Crystal record: Be3MgO4 (I-42m)

Be3MgO4 was derived from Be3ZnO4 (I-42m) by replacing Zn by Mg.

Method
Structure relaxed by PBE in our DFT code. Also run on that structure: the hybrid HSE06@PBE (GPAW). Relaxed separately: the machine-learned potential MACE-MPA-0 and r2SCAN+rVV10 (our DFT code).

Computing times, on virtual CPUs of a shared Intel Xeon (Granite Rapids) server
Method | k-points | One run
PBE (our DFT code) | 9×9×9 | 34 s on 1 CPU
r2SCAN+rVV10 (our DFT code) | 9×9×9 | 23 s on 1 CPU
HSE06@PBE (GPAW) | 5×5×5 | not given
MACE-MPA-0 | n/a | under 1 s on 1 CPU
One run is the wall time to compute the 8-atom cell from scratch, at fixed geometry with those k-points, plus any analysis of its bands, orbitals and charges, which differs between methods.

Properties
Property | PBE | HSE06@PBE | MACE-MPA-0 | r2SCAN+rVV10
Band gap (eV) | 5.70 | 7.47 | n/a | 6.68
Formation energy (eV/atom) | −2.607 | n/a | −2.763 | −2.886
Volume per atom (Å³) | 8.13 | n/a | 8.19 | 7.89
Bulk modulus (GPa) | 178 | n/a | 173 | 195
Harmonic-mean electron mass (m_e) | 0.465 | n/a | n/a | 0.477
Shear modulus (GPa) | 99 | n/a | 96 | 107
Debye temperature from elasticity (K) | 956 | n/a | 940 | 986
Highest TO phonon at Γ (cm⁻¹) | 784 | n/a | 762 | 818

In PBE the gap is direct; the valence edge is mainly O p; the conduction edge is mainly O s and Be s.

Stability
At 0 K, PBE finds no imaginary vibration at the zone centre.

Structure
The crystal is tetragonal (I-42m). Its primitive cell in POSCAR format:
Be3MgO4
1.0
-2.0331 2.0331 3.9343
2.0331 -2.0331 3.9343
2.0331 2.0331 -3.9343
Be O Mg
3 4 1
Direct
0 0 0
0.75 0.25 0.5
0.25 0.75 0.5
0.0862 0.0862 0.4447
0.6415 0.6415 0.5553
0.3585 0.9138 0
0.9138 0.3585 0
0.5 0.5 0

Mg has 4 O at 1.92 Å; Be has 4 O at 1.67 to 1.70 Å.